Relaxed structures: La3RhAg2In3

One point defect at a time was put into La3RhAg2In3: Ag vacancy; In-on-Ag antisite; La vacancy. The perfect cell has 27 atoms. Its lattice was held, and the atoms relaxed.

A neutral Ag vacancy in La3RhAg2In3 (P31m), 27-atom cell, relaxed in r2SCAN:
{"group": "R3", "cell": {"a": 13.206, "c": 13.469}, "sites": [["Ag", "3a", 0, 0, 0.4983], ["Ag", "3a", 0, 0, 0.8345], ["Ag", "9b", 0.0001, 0.6662, 0.5001], ["In", "9b", 0.1536, 0.4082, 0.8343], ["In", "9b", 0.157, 0.4111, 0.1657], ["In", "9b", 0.1583, 0.4124, 0.4997], ["La", "9b", 0.0674, 0.8686, 0.3317], ["La", "9b", 0.0678, 0.8707, 0.0029], ["La", "9b", 0.0684, 0.8676, 0.6659], ["Rh", "9b", 0.0017, 0.3347, 0.3332]]}

A neutral Ag vacancy in La3RhAg2In3 (P31m), 27-atom cell, relaxed in PBEsol:
{"group": "R3", "cell": {"a": 13.003, "c": 13.333}, "sites": [["Ag", "3a", 0, 0, 0.4987], ["Ag", "3a", 0, 0, 0.8339], ["Ag", "9b", 0.0005, 0.667, 0.8333], ["In", "9b", 0.1561, 0.41, 0.8342], ["In", "9b", 0.1584, 0.4118, 0.166], ["In", "9b", 0.1594, 0.4126, 0.4997], ["La", "9b", 0.0657, 0.868, 0.3317], ["La", "9b", 0.0665, 0.8701, 0.0026], ["La", "9b", 0.0666, 0.8666, 0.666], ["Rh", "9b", 0.0008, 0.3341, 0.3333]]}

A neutral In-on-Ag antisite in La3RhAg2In3 (P31m), 27-atom cell, relaxed in r2SCAN:
{"group": "R3", "cell": {"a": 13.206, "c": 13.469}, "sites": [["Ag", "3a", 0, 0, 0.506], ["Ag", "3a", 0, 0, 0.828], ["Ag", "9b", 0.0009, 0.671, 0.1668], ["In", "3a", 0, 0, 0.1664], ["In", "9b", 0.1557, 0.4082, 0.1681], ["In", "9b", 0.1571, 0.4125, 0.8325], ["In", "9b", 0.1573, 0.4111, 0.4992], ["La", "9b", 0.0689, 0.8666, 0.9936], ["La", "9b", 0.0691, 0.8662, 0.6666], ["La", "9b", 0.0696, 0.8683, 0.34], ["Rh", "9b", 0.001, 0.3315, 0.9998]]}

A neutral In-on-Ag antisite in La3RhAg2In3 (P31m), 27-atom cell, relaxed in PBEsol:
{"group": "R3", "cell": {"a": 13.003, "c": 13.333}, "sites": [["Ag", "3a", 0, 0, 0.5043], ["Ag", "3a", 0, 0, 0.8295], ["Ag", "9b", 0.0004, 0.6702, 0.1667], ["In", "3a", 0, 0, 0.1668], ["In", "9b", 0.1574, 0.4096, 0.1679], ["In", "9b", 0.1577, 0.4123, 0.8326], ["In", "9b", 0.159, 0.4122, 0.4993], ["La", "9b", 0.0669, 0.8652, 0.9942], ["La", "9b", 0.0675, 0.8658, 0.6665], ["La", "9b", 0.0678, 0.8666, 0.3395], ["Rh", "9b", 0.0007, 0.3319, 0.9999]]}

A neutral La vacancy in La3RhAg2In3 (P31m), 27-atom cell, relaxed in r2SCAN:
26
Lattice="7.6247 0 4.4895 -3.8123 6.6031 4.4895 -3.8123 -6.6031 4.4895" pbc="T T T"
In -0.922 -1.562 2.261
In 1.814 0.017 2.261
In -0.877 1.518 2.333
La -2.416 -4.005 4.496
La 1.5 -2.598 4.467
Rh 0.062 -0.107 4.522
La -3.08 -0.039 4.508
La 4.677 0.09 4.496
La 1.574 2.648 4.508
La -2.292 3.969 4.518
Ag 0.027 -4.365 6.703
Ag 3.767 -2.206 6.703
In -0.902 1.562 6.658
Ag -3.843 2.19 6.728
Ag 0.025 4.424 6.728
Ag -3.873 -2.249 6.774
In -0.858 -1.575 6.784
In 1.793 -0.044 6.784
Ag 3.884 2.229 6.774
Rh -0.062 0.108 8.943
La -3.022 0.025 8.96
La 1.489 2.629 8.96
In -0.832 -1.55 11.149
In 1.759 -0.054 11.149
In -0.923 1.598 11.217
Rh 0.002 -0.003 13.464

A neutral La vacancy in La3RhAg2In3 (P31m), 27-atom cell, relaxed in PBEsol:
26
Lattice="7.5071 0 4.4444 -3.7536 6.5014 4.4444 -3.7536 -6.5014 4.4444" pbc="T T T"
In -0.901 -1.556 2.238
In 1.799 0.002 2.238
In -0.875 1.516 2.28
La 1.502 -2.602 4.433
Rh -3.75 6.495 4.439
La -2.342 -3.921 4.453
Rh 0.049 -0.085 4.476
La -3.027 -0.037 4.461
La 4.567 0.067 4.453
La 1.545 2.603 4.461
La -2.25 3.898 4.45
In -0.903 1.564 6.59
Ag 0.02 -4.307 6.656
Ag -3.797 -2.21 6.69
Ag 3.72 -2.171 6.656
In -0.847 -1.564 6.726
In 1.778 -0.049 6.726
Ag -3.781 2.155 6.654
Ag 3.813 2.184 6.69
Ag 0.024 4.352 6.654
La -2.998 0.022 8.871
Rh -0.086 0.148 8.858
La 1.48 2.607 8.871
In -0.829 -1.542 11.029
In 1.75 -0.054 11.029
In -0.92 1.593 11.138
